Relaxed structures: Cu2ZnIn2S5

In Cu2ZnIn2S5, every In atom was replaced by Ga or Y. Each began in the structure of Cu2ZnIn2S5, and the atoms and the lattice relaxed within its symmetry.

Cu2ZnIn2S5 (Cm), relaxed in PBEsol (VASP):
{"group": "Cm", "cell": {"a": 20.129, "b": 3.884, "c": 5.442, "beta": 105.66}, "sites": [["Cu", "2a", 0.1994, 0, 0.2024], ["Cu", "2a", 0.4996, 0.5, 0], ["In", "2a", 0.0961, 0.5, 0.603], ["In", "2a", 0.3021, 0.5, 0.8187], ["S", "2a", 0.0999, 0, 0.323], ["S", "2a", 0.1995, 0.5, 0.9834], ["S", "2a", 0.2995, 0, 0.5277], ["S", "2a", 0.4078, 0.5, 0.1759], ["S", "2a", 0.4956, 0, 0.7777], ["Zn", "2a", 0.4057, 0, 0.4155]]}

Cu2ZnGa2S5 (Cm), held on the lattice of Cu2ZnIn2S5, relaxed in PBEsol (VASP):
{"group": "Cm", "cell": {"a": 20.129, "b": 3.884, "c": 5.441, "beta": 105.66}, "sites": [["Cu", "2a", 0.0018, 0, 0.9992], ["Cu", "2a", 0.1989, 0, 0.207], ["Ga", "2a", 0.0991, 0.5, 0.6068], ["Ga", "2a", 0.2986, 0.5, 0.8185], ["S", "2a", 0.0028, 0.5, 0.7631], ["S", "2a", 0.1, 0, 0.352], ["S", "2a", 0.1996, 0.5, 0.9639], ["S", "2a", 0.2992, 0, 0.5585], ["S", "2a", 0.4004, 0.5, 0.1483], ["Zn", "2a", 0.4049, 0, 0.41]]}
